Relaxed structures: HfTa2W2C5

A uniaxial stress strained HfTa2W2C5 along [010]. Positive strain is tensile. Indices refer to the conventional cell of the ordered crystal (Imm2). The atoms and the rest of the lattice relaxed, so that the only stress is the imposed one.

HfTa2W2C5 (Imm2), unstable to distortion according to a learned potential, relaxed in PBEsol (VASP):
{"group": "Imm2", "cell": {"a": 3.13, "b": 4.433, "c": 15.662}, "sites": [["C", "2b", 0, 0.5, 0.0012], ["C", "2b", 0, 0.5, 0.1976], ["C", "2b", 0, 0.5, 0.3975], ["C", "2b", 0, 0.5, 0.605], ["C", "2b", 0, 0.5, 0.7989], ["Hf", "2a", 0, 0, 0.0019], ["Ta", "2a", 0, 0, 0.3989], ["Ta", "2a", 0, 0, 0.7975], ["W", "2a", 0, 0, 0.2018], ["W", "2a", 0, 0, 0.5999]]}

HfTa2W2C5 (Imm2), -1.2% uniaxial strain along [010], relaxed in r2SCAN (VASP):
{"group": "Imm2", "cell": {"a": 3.156, "b": 4.405, "c": 15.769}, "sites": [["C", "2b", 0, 0.5, 0.001], ["C", "2b", 0, 0.5, 0.1981], ["C", "2b", 0, 0.5, 0.3976], ["C", "2b", 0, 0.5, 0.6046], ["C", "2b", 0, 0.5, 0.7989], ["Hf", "2a", 0, 0, 0.002], ["Ta", "2a", 0, 0, 0.3986], ["Ta", "2a", 0, 0, 0.7974], ["W", "2a", 0, 0, 0.2016], ["W", "2a", 0, 0, 0.6002]]}

HfTa2W2C5 (Imm2), -1.2% uniaxial strain along [010], relaxed in PBEsol (VASP):
{"group": "Imm2", "cell": {"a": 3.137, "b": 4.38, "c": 15.689}, "sites": [["C", "2b", 0, 0.5, 0.0012], ["C", "2b", 0, 0.5, 0.1978], ["C", "2b", 0, 0.5, 0.3976], ["C", "2b", 0, 0.5, 0.6047], ["C", "2b", 0, 0.5, 0.7988], ["Hf", "2a", 0, 0, 0.0017], ["Ta", "2a", 0, 0, 0.3989], ["Ta", "2a", 0, 0, 0.7978], ["W", "2a", 0, 0, 0.2016], ["W", "2a", 0, 0, 0.5997]]}

HfTa2W2C5 (Imm2), +1.2% uniaxial strain along [010], relaxed in r2SCAN (VASP):
{"group": "Imm2", "cell": {"a": 3.14, "b": 4.512, "c": 15.705}, "sites": [["C", "2b", 0, 0.5, 0.0009], ["C", "2b", 0, 0.5, 0.1976], ["C", "2b", 0, 0.5, 0.3973], ["C", "2b", 0, 0.5, 0.6051], ["C", "2b", 0, 0.5, 0.7991], ["Hf", "2a", 0, 0, 0.0022], ["Ta", "2a", 0, 0, 0.3987], ["Ta", "2a", 0, 0, 0.7967], ["W", "2a", 0, 0, 0.202], ["W", "2a", 0, 0, 0.6004]]}

HfTa2W2C5 (Imm2), +1.2% uniaxial strain along [010], relaxed in PBEsol (VASP):
{"group": "Imm2", "cell": {"a": 3.122, "b": 4.486, "c": 15.635}, "sites": [["C", "2b", 0, 0.5, 0.0011], ["C", "2b", 0, 0.5, 0.1975], ["C", "2b", 0, 0.5, 0.3974], ["C", "2b", 0, 0.5, 0.6051], ["C", "2b", 0, 0.5, 0.7989], ["Hf", "2a", 0, 0, 0.0019], ["Ta", "2a", 0, 0, 0.399], ["Ta", "2a", 0, 0, 0.7972], ["W", "2a", 0, 0, 0.2018], ["W", "2a", 0, 0, 0.6]]}

HfTa2W2C5 (Imm2), +2.4% uniaxial strain along [010], relaxed in r2SCAN (VASP):
{"group": "Imm2", "cell": {"a": 3.133, "b": 4.566, "c": 15.677}, "sites": [["C", "2b", 0, 0.5, 0.0009], ["C", "2b", 0, 0.5, 0.1975], ["C", "2b", 0, 0.5, 0.3972], ["C", "2b", 0, 0.5, 0.6052], ["C", "2b", 0, 0.5, 0.7992], ["Hf", "2a", 0, 0, 0.0023], ["Ta", "2a", 0, 0, 0.3987], ["Ta", "2a", 0, 0, 0.7965], ["W", "2a", 0, 0, 0.2021], ["W", "2a", 0, 0, 0.6005]]}

HfTa2W2C5 (Imm2), +2.4% uniaxial strain along [010], relaxed in PBEsol (VASP):
{"group": "Imm2", "cell": {"a": 3.116, "b": 4.539, "c": 15.608}, "sites": [["C", "2b", 0, 0.5, 0.0011], ["C", "2b", 0, 0.5, 0.1974], ["C", "2b", 0, 0.5, 0.3973], ["C", "2b", 0, 0.5, 0.6053], ["C", "2b", 0, 0.5, 0.799], ["Hf", "2a", 0, 0, 0.002], ["Ta", "2a", 0, 0, 0.399], ["Ta", "2a", 0, 0, 0.797], ["W", "2a", 0, 0, 0.2019], ["W", "2a", 0, 0, 0.6002]]}

HfTa2W2C5 (Imm2), +2.4% uniaxial strain along [010], other dimensions held, relaxed in r2SCAN (VASP):
{"group": "Imm2", "cell": {"a": 3.148, "b": 4.566, "c": 15.737}, "sites": [["C", "2b", 0, 0.5, 0.0009], ["C", "2b", 0, 0.5, 0.1975], ["C", "2b", 0, 0.5, 0.3972], ["C", "2b", 0, 0.5, 0.6052], ["C", "2b", 0, 0.5, 0.7992], ["Hf", "2a", 0, 0, 0.0023], ["Ta", "2a", 0, 0, 0.3986], ["Ta", "2a", 0, 0, 0.7964], ["W", "2a", 0, 0, 0.2022], ["W", "2a", 0, 0, 0.6006]]}

HfTa2W2C5 (Imm2), +2.4% uniaxial strain along [010], other dimensions held, relaxed in PBEsol (VASP):
{"group": "Imm2", "cell": {"a": 3.13, "b": 4.539, "c": 15.662}, "sites": [["C", "2b", 0, 0.5, 0.0011], ["C", "2b", 0, 0.5, 0.1973], ["C", "2b", 0, 0.5, 0.3972], ["C", "2b", 0, 0.5, 0.6053], ["C", "2b", 0, 0.5, 0.799], ["Hf", "2a", 0, 0, 0.0021], ["Ta", "2a", 0, 0, 0.3989], ["Ta", "2a", 0, 0, 0.7969], ["W", "2a", 0, 0, 0.202], ["W", "2a", 0, 0, 0.6001]]}
